CsKPdH4 (I-4m2)

The starting structure is a calculated one from the Open Quantum Materials Database.

Structure relaxed by HSE06 in our DFT code. Also run on that structure: the hybrid HISS+SOC (our DFT code). Relaxed separately: r2SCAN (our DFT code) and the machine-learned potential PET-MAD-S 1.6.

Computing times, on virtual CPUs of a shared Intel Xeon server
Method | k-points | One run
HSE06 (our DFT code) | 6×6×6 | 1.8 min on 2 CPUs
HSE06 (VASP) | 3×3×3 | not given
r2SCAN (our DFT code) | 6×6×6 | 65 s on 1 CPU
r2SCAN+D3(BJ)-ATM (our DFT code) | 6×6×6 | 2.6 min on 1 CPU
SCAN+rVV10 (VASP) | 6×6×6 | not given
HISS+SOC (our DFT code) | 3×3×3 | 2.5 min on 2 CPUs
PET-MAD-S 1.6 | n/a | under 1 s on 1 CPU
One run is the wall time to compute the 7-atom cell from scratch, at fixed geometry with those k-points, plus any analysis of its bands, orbitals and charges, which differs between methods. Semilocal runs correct the energies, forces and stresses of HSE06 (VASP) for a coarse k-mesh, and a single run's time leaves them out.

HISS is a doubly range-separated hybrid on PBE, with exact exchange only at middle range.

Tetragonal, I-4m2 (No. 119), with a = 6.205 Å, c = 8.203 Å
H 8h (0.312, 0.188, 1/4)
K 2b (0, 0, 1/2)
Pd 2d (1/2, 0, 1/4)
Cs 2a (0, 0, 0)

Cs has 8 H at 3.05 Å; K has 8 H at 3.05 Å.

Property | Method and value
Band gap (eV) | HSE06 gives 3.68, r2SCAN gives 2.84, HISS+SOC gives 4.10
Formation energy (eV/atom) | HSE06 gives −0.342, r2SCAN gives −0.330, PET-MAD-S 1.6 gives −0.305
Volume per atom (Å³) | HSE06 gives 22.56, r2SCAN gives 22.16, PET-MAD-S 1.6 gives 22.09
Bulk modulus (GPa) | PET-MAD-S 1.6 gives 14
Harmonic-mean electron mass (m_e) | r2SCAN gives 0.916
Shear modulus (GPa) | PET-MAD-S 1.6 gives 5
Debye temperature from elasticity (K) | PET-MAD-S 1.6 gives 147
Highest TO phonon at Γ (cm⁻¹) | PET-MAD-S 1.6 gives 1912

In HSE06 the gap is nearly direct.

At 0 K, PBEsol in our DFT code finds no imaginary vibration at the zone centre, though PET-MAD-S 1.6 finds it unstable, with imaginary vibration in a supercell of 56 atoms (down to 29i cm⁻¹).